Relaxed structures: Ba2CdSb2

One point defect at a time was put into Ba2CdSb2: Cd vacancy; Ba vacancy; Cd-on-Ba antisite. The perfect cell has 30 atoms. Its lattice was held, and the atoms relaxed.

A neutral Cd vacancy in Ba2CdSb2 (Ibam), 30-atom cell, relaxed in r2SCAN:
{"group": "C2", "cell": {"a": 10.308, "b": 14.447, "c": 16.146, "beta": 106.82}, "sites": [["Ba", "4c", 0.0452, 0.8915, 0.6492], ["Ba", "4c", 0.0526, 0.1086, 0.1505], ["Ba", "4c", 0.1059, 0.3829, 0.6645], ["Ba", "4c", 0.1201, 0.6088, 0.185], ["Ba", "4c", 0.2156, 0.3848, 0.9815], ["Ba", "4c", 0.2417, 0.6236, 0.4826], ["Cd", "2a", 0, 0.7465, 0], ["Cd", "4c", 0.1635, 0.7486, 0.831], ["Cd", "4c", 0.1691, 0.2521, 0.3336], ["Sb", "4c", 0.0577, 0.1352, 0.6634], ["Sb", "4c", 0.0662, 0.8607, 0.1562], ["Sb", "4c", 0.1017, 0.6353, 0.6753], ["Sb", "4c", 0.1062, 0.3627, 0.1754], ["Sb", "4c", 0.2272, 0.6329, 0.9877], ["Sb", "4c", 0.2342, 0.3739, 0.4827]]}

A neutral Cd vacancy in Ba2CdSb2 (Ibam), 30-atom cell, relaxed in PBEsol:
{"group": "C2", "cell": {"a": 10.146, "b": 14.238, "c": 15.886, "beta": 106.76}, "sites": [["Ba", "4c", 0.0453, 0.8912, 0.6492], ["Ba", "4c", 0.0529, 0.109, 0.1508], ["Ba", "4c", 0.1061, 0.3828, 0.6654], ["Ba", "4c", 0.1196, 0.6094, 0.185], ["Ba", "4c", 0.2165, 0.3845, 0.9822], ["Ba", "4c", 0.2411, 0.6235, 0.4831], ["Cd", "2a", 0, 0.7464, 0], ["Cd", "4c", 0.1637, 0.7486, 0.8308], ["Cd", "4c", 0.1692, 0.2521, 0.3334], ["Sb", "4c", 0.0583, 0.1351, 0.6624], ["Sb", "4c", 0.0672, 0.8614, 0.1569], ["Sb", "4c", 0.1008, 0.6345, 0.6744], ["Sb", "4c", 0.1045, 0.3634, 0.1749], ["Sb", "4c", 0.2283, 0.6324, 0.9881], ["Sb", "4c", 0.233, 0.374, 0.4832]]}

A neutral Ba vacancy in Ba2CdSb2 (Ibam), 30-atom cell, relaxed in r2SCAN:
29
Lattice="3.7008 7.2233 3.5873 3.7008 -7.2233 3.5873 7.4015 0 -14.349" pbc="T T T"
Cd 7.223 -0.312 -12.642
Sb 8.985 1.522 -10.835
Ba 9.719 -1.983 -10.661
Cd 7.428 0.021 -8.93
Ba 9.67 2.03 -7.25
Ba 9.043 -5.18 -7.2
Sb 13.219 1.667 -7.158
Sb 5.826 1.754 -7.176
Ba 5.182 -1.95 -7.142
Sb 8.963 -1.617 -7.131
Sb 9.534 5.552 -7.018
Cd 7.409 0.082 -5.39
Ba 9.729 -1.901 -3.679
Ba 5.952 -5.125 -3.606
Sb 5.782 -1.553 -3.602
Sb 9.068 1.712 -3.619
Ba 5.157 2.083 -3.592
Cd 7.435 0.08 -1.829
Sb 5.336 -5.515 -0.063
Sb 9.054 -1.569 -0.059
Ba 5.231 -1.976 -0.048
Sb 1.721 -1.714 0.019
Sb 5.802 1.73 -0.038
Ba 2.071 1.89 -0.041
Ba 5.841 5.344 0.054
Cd 7.44 0.088 1.751
Sb 5.87 -1.7 3.402
Ba 5.254 1.952 3.634
Cd 6.816 -0.653 5.818

A neutral Ba vacancy in Ba2CdSb2 (Ibam), 30-atom cell, relaxed in PBEsol:
29
Lattice="3.6447 7.1192 3.5288 3.6447 -7.1192 3.5288 7.2895 0 -14.1151" pbc="T T T"
Cd 7.078 -0.323 -12.494
Sb 8.82 1.517 -10.648
Ba 9.552 -1.915 -10.497
Cd 7.295 0.014 -8.766
Ba 8.909 -5.127 -7.087
Ba 9.52 1.983 -7.125
Sb 8.829 -1.62 -7.01
Sb 5.702 1.722 -7.041
Sb 13.032 1.715 -7.045
Sb 9.377 5.46 -6.912
Cd 7.289 0.068 -5.296
Ba 9.565 -1.889 -3.615
Sb 8.941 1.676 -3.552
Ba 5.842 -5.084 -3.537
Sb 5.68 -1.568 -3.532
Ba 5.059 2.012 -3.52
Ba 8.757 5.175 -3.498
Cd 7.316 0.055 -1.798
Sb 8.927 -1.581 -0.056
Sb 5.187 -5.501 0.038
Ba 5.167 -1.978 -0.028
Sb 1.75 -1.658 0.009
Sb 5.705 1.706 -0.041
Ba 2.056 1.899 0.031
Ba 5.764 5.233 0.022
Cd 7.305 0.062 1.708
Sb 5.774 -1.666 3.373
Ba 5.141 1.948 3.554
Cd 6.951 -0.38 5.56

A neutral Cd-on-Ba antisite in Ba2CdSb2 (Ibam), 30-atom cell, relaxed in r2SCAN:
30
Lattice="3.7008 7.2233 3.5873 3.7008 -7.2233 3.5873 7.4015 0 -14.349" pbc="T T T"
Ba 9.525 -1.794 -10.864
Sb 9.061 1.967 -10.665
Cd 10.444 6.619 -9.458
Cd 7.49 0.175 -8.934
Cd 11.831 -2.695 -8.031
Ba 9.02 -5.21 -7.233
Sb 9.167 -1.609 -7.243
Sb 13.275 1.829 -7.16
Ba 5.241 -1.944 -7.124
Sb 5.861 1.706 -7.087
Ba 9.75 2.112 -7.141
Sb 9.573 5.646 -6.987
Cd 7.506 0.097 -5.329
Ba 9.776 -1.953 -3.654
Sb 5.915 -1.663 -3.589
Ba 6.006 -5.221 -3.531
Sb 9.111 1.684 -3.515
Ba 5.193 1.983 -3.501
Cd 7.486 -0.006 -1.75
Sb 1.724 -1.613 -0.01
Sb 5.327 -5.585 0.089
Ba 5.245 -2.009 0.062
Sb 9.021 -1.677 0.099
Sb 5.819 1.627 0.056
Ba 2.112 1.938 0.127
Ba 5.987 5.247 0.059
Cd 7.453 0.06 1.865
Ba 5.194 2.101 3.629
Sb 5.671 -1.709 3.73
Cd 7.263 -0.104 5.474

A neutral Cd-on-Ba antisite in Ba2CdSb2 (Ibam), 30-atom cell, relaxed in PBEsol:
30
Lattice="3.6447 7.1192 3.5288 3.6447 -7.1192 3.5288 7.2895 0 -14.1151" pbc="T T T"
Ba 9.38 -1.749 -10.68
Sb 8.917 1.887 -10.515
Cd 10.325 6.574 -9.279
Cd 7.37 0.158 -8.766
Cd 11.652 -2.677 -7.916
Ba 8.887 -5.144 -7.102
Sb 9.018 -1.613 -7.112
Ba 5.163 -1.91 -7.006
Sb 5.753 1.697 -6.969
Sb 13.086 1.85 -7.046
Ba 9.602 2.072 -7.026
Sb 9.413 5.551 -6.868
Cd 7.395 0.092 -5.25
Ba 9.611 -1.916 -3.58
Ba 5.897 -5.155 -3.465
Sb 5.819 -1.65 -3.532
Sb 8.979 1.674 -3.459
Ba 5.123 1.948 -3.449
Cd 7.369 -0.001 -1.723
Sb 1.717 -1.589 -0.017
Sb 5.256 -5.494 0.094
Ba 5.176 -1.974 0.054
Sb 8.888 -1.663 0.095
Sb 5.724 1.616 0.056
Ba 2.083 1.909 0.106
Ba 5.899 5.183 0.053
Cd 7.329 0.045 1.846
Sb 5.583 -1.695 3.648
Ba 5.123 2.074 3.563
Cd 7.149 -0.099 5.383
